Relaxed structures from a DFT study of Si (Fd-3m) with In on 0.463% of the Si sites (2.3×10²⁰ cm⁻³); periodic array of neutral dopants, at the undoped r2SCAN lattice

They can include metastable forms, forms that only their symmetry keeps from distorting, and reference structures, such as a clean host or a free molecule. Many lattices were held, and may come from another functional.

A doped cell (1 In and 215 Si atoms), relaxed in r2SCAN on the undoped crystal's lattice:
216
Lattice="16.333 0 0 0 16.333 0 0 0 16.333" pbc="T T T"
Si 0.652 0.693 0.709
Si 6.154 0.668 0.709
Si 11.569 0.681 0.681
Si 3.39 3.431 0.709
Si 8.845 3.4 0.678
Si 14.289 3.404 0.682
Si 0.679 6.127 0.682
Si 6.122 6.122 0.678
Si 11.569 6.125 0.682
Si 3.403 8.847 0.681
Si 8.847 8.846 0.682
Si 14.291 8.848 0.682
Si 0.683 11.572 0.678
Si 6.126 11.567 0.682
Si 11.57 11.569 0.682
Si 3.415 14.263 0.709
Si 8.849 14.29 0.682
Si 14.294 14.294 0.678
Si 4.761 2.039 2.037
Si 10.208 2.042 2.042
Si 7.484 4.762 2.039
Si 12.929 4.765 2.043
Si 4.764 7.486 2.042
Si 10.207 7.485 2.042
Si 15.651 7.488 2.043
Si 2.041 10.208 2.042
Si 7.487 10.207 2.043
Si 12.931 10.209 2.042
Si 10.21 12.929 2.043
Si 15.655 12.933 2.039
Si 2.044 15.655 2.037
Si 12.93 15.652 2.042
Si 15.628 2.04 2.067
Si 2.043 4.789 2.067
Si 4.762 12.905 2.067
Si 7.511 15.654 2.067
Si 3.403 0.681 3.403
Si 8.863 0.681 3.419
Si 14.275 0.68 3.419
Si 0.679 3.404 3.405
Si 6.122 3.4 3.4
Si 11.569 3.404 3.403
Si 3.403 6.141 3.419
Si 8.846 6.124 3.401
Si 14.291 6.125 3.403
Si 0.679 8.848 3.403
Si 6.126 8.846 3.403
Si 11.569 8.847 3.402
Si 3.403 11.553 3.419
Si 8.847 11.569 3.403
Si 14.293 11.571 3.401
Si 0.683 14.294 3.4
Si 6.126 14.29 3.405
Si 11.57 14.29 3.403
Si 2.041 2.042 4.764
Si 7.487 2.042 4.764
Si 12.923 2.044 4.772
Si 4.764 4.765 4.764
Si 10.207 4.765 4.763
Si 15.651 4.765 4.765
Si 2.039 7.494 4.772
Si 7.487 7.485 4.763
Si 12.93 7.487 4.764
Si 4.766 10.2 4.772
Si 10.209 10.208 4.764
Si 15.652 10.209 4.763
Si 2.041 12.929 4.764
Si 7.487 12.929 4.765
Si 12.931 12.93 4.763
Si 4.764 15.652 4.764
Si 10.216 15.65 4.772
Si 15.652 15.652 4.764
Si 0.68 0.681 6.125
Si 6.126 0.681 6.125
Si 11.569 0.681 6.125
Si 3.403 3.403 6.125
Si 8.847 3.404 6.124
Si 14.291 3.404 6.126
Si 0.679 6.125 6.126
Si 6.126 6.125 6.124
Si 11.569 6.124 6.125
Si 3.403 8.847 6.125
Si 8.847 8.847 6.125
Si 14.292 8.847 6.125
Si 0.679 11.569 6.124
Si 6.126 11.569 6.126
Si 11.569 11.57 6.125
Si 3.403 14.291 6.125
Si 8.847 14.29 6.126
Si 14.291 14.29 6.124
Si 4.764 2.042 7.486
Si 10.216 2.044 7.478
Si 15.652 2.042 7.486
Si 2.041 4.765 7.486
Si 7.487 4.765 7.484
Si 12.931 4.765 7.487
Si 4.766 7.494 7.478
Si 10.209 7.487 7.485
Si 15.652 7.485 7.487
Si 2.039 10.2 7.478
Si 7.487 10.209 7.487
Si 12.93 10.208 7.485
Si 4.764 12.929 7.486
Si 10.207 12.93 7.487
Si 15.651 12.929 7.484
Si 2.041 15.652 7.486
Si 7.487 15.652 7.486
Si 12.923 15.65 7.478
Si 3.403 0.681 8.847
Si 8.863 0.68 8.831
Si 14.275 0.681 8.831
Si 0.683 3.4 8.85
Si 6.126 3.404 8.845
Si 11.57 3.404 8.847
Si 3.403 6.141 8.831
Si 8.847 6.125 8.847
Si 14.293 6.124 8.848
Si 0.679 8.846 8.847
Si 6.126 8.848 8.847
Si 11.569 8.847 8.847
Si 3.403 11.553 8.831
Si 8.846 11.571 8.848
Si 14.291 11.569 8.847
Si 0.679 14.29 8.845
Si 6.122 14.294 8.85
Si 11.569 14.29 8.847
Si 2.044 2.039 10.213
Si 7.511 2.04 10.183
Si 12.93 2.042 10.207
Si 4.762 4.789 10.183
Si 10.21 4.765 10.207
Si 15.655 4.762 10.21
Si 2.041 7.486 10.207
Si 7.487 7.488 10.207
Si 12.931 7.485 10.207
Si 4.764 10.208 10.207
Si 10.207 10.209 10.207
Si 15.651 10.207 10.207
Si 2.043 12.905 10.183
Si 7.484 12.933 10.21
Si 12.929 12.929 10.207
Si 4.761 15.655 10.213
Si 10.208 15.652 10.207
Si 15.628 15.654 10.183
Si 0.652 0.668 11.541
Si 6.154 0.693 11.541
Si 3.415 3.431 11.541
Si 3.39 14.263 11.541
Si 11.569 0.681 11.568
Si 8.849 3.404 11.568
Si 14.294 3.4 11.572
Si 0.683 6.122 11.572
Si 6.126 6.127 11.568
Si 11.57 6.125 11.568
Si 3.403 8.847 11.568
Si 8.847 8.848 11.568
Si 14.291 8.846 11.568
Si 0.679 11.567 11.568
Si 6.122 11.572 11.572
Si 11.569 11.569 11.568
Si 8.845 14.294 11.572
Si 14.289 14.29 11.568
Si 4.86 2.137 12.835
Si 1.946 15.557 12.835
Si 10.209 2.042 12.93
Si 15.657 2.039 12.933
Si 2.044 4.759 12.933
Si 7.511 4.789 12.932
Si 12.93 4.765 12.93
Si 4.764 7.486 12.93
Si 10.216 7.494 12.928
Si 15.652 7.486 12.93
Si 2.041 10.208 12.93
Si 7.487 10.208 12.93
Si 12.923 10.2 12.928
Si 4.761 12.935 12.933
Si 10.208 12.929 12.93
Si 15.628 12.905 12.932
Si 7.481 15.655 12.933
Si 12.93 15.652 12.93
In 3.403 0.681 14.291
Si 8.847 0.681 14.291
Si 14.291 0.681 14.291
Si 0.652 3.431 14.304
Si 6.154 3.431 14.279
Si 11.569 3.403 14.291
Si 3.403 6.125 14.291
Si 8.863 6.141 14.291
Si 14.275 6.141 14.291
Si 0.68 8.847 14.291
Si 6.126 8.847 14.291
Si 11.569 8.847 14.291
Si 3.403 11.569 14.291
Si 8.863 11.553 14.291
Si 14.275 11.553 14.291
Si 0.652 14.263 14.279
Si 6.154 14.263 14.304
Si 11.569 14.291 14.291
Si 7.481 2.039 15.65
Si 4.761 4.759 15.65
Si 2.044 12.935 15.65
Si 15.657 15.655 15.65
Si 12.93 2.042 15.653
Si 1.946 2.137 15.748
Si 10.208 4.765 15.653
Si 15.628 4.789 15.651
Si 2.041 7.486 15.653
Si 7.487 7.486 15.653
Si 12.923 7.494 15.655
Si 4.764 10.208 15.653
Si 10.216 10.2 15.655
Si 15.652 10.208 15.653
Si 7.511 12.905 15.651
Si 12.93 12.929 15.653
Si 4.86 15.557 15.748
Si 10.209 15.652 15.653
